Relaxed structures: HfGeSi2O8

Hydrostatic pressure was applied to HfGeSi2O8. The atoms and the lattice relaxed at each pressure.

HfGeSi2O8 (Imm2), at 5 GPa, relaxed in PBEsol (GPAW):
{"group": "Imm2", "cell": {"a": 6.118, "b": 6.342, "c": 5.786}, "sites": [["Ge", "2b", 0, 0.5, 0.2453], ["Hf", "2a", 0, 0, 0.0034], ["O", "4c", 0.1964, 0, 0.7196], ["O", "4c", 0.2012, 0, 0.2811], ["O", "4d", 0, 0.3117, 0.5106], ["O", "4d", 0, 0.3158, 0.9854], ["Si", "2a", 0, 0, 0.5009], ["Si", "2b", 0, 0.5, 0.757]]}

HfGeSi2O8 (Imm2), at 10 GPa, relaxed in PBEsol (GPAW):
{"group": "Imm2", "cell": {"a": 6.076, "b": 6.294, "c": 5.766}, "sites": [["Ge", "2b", 0, 0.5, 0.2454], ["Hf", "2a", 0, 0, 0.0037], ["O", "4c", 0.1968, 0, 0.7196], ["O", "4c", 0.2019, 0, 0.2812], ["O", "4d", 0, 0.3107, 0.5105], ["O", "4d", 0, 0.3157, 0.9853], ["Si", "2a", 0, 0, 0.501], ["Si", "2b", 0, 0.5, 0.7567]]}

HfGeSi2O8 (Imm2), at 20 GPa, relaxed in PBEsol (GPAW):
{"group": "Imm2", "cell": {"a": 6.002, "b": 6.212, "c": 5.728}, "sites": [["Ge", "2b", 0, 0.5, 0.2458], ["Hf", "2a", 0, 0, 0.0044], ["O", "4c", 0.1974, 0, 0.7196], ["O", "4c", 0.203, 0, 0.2815], ["O", "4d", 0, 0.3093, 0.5103], ["O", "4d", 0, 0.3156, 0.9849], ["Si", "2a", 0, 0, 0.5011], ["Si", "2b", 0, 0.5, 0.7559]]}
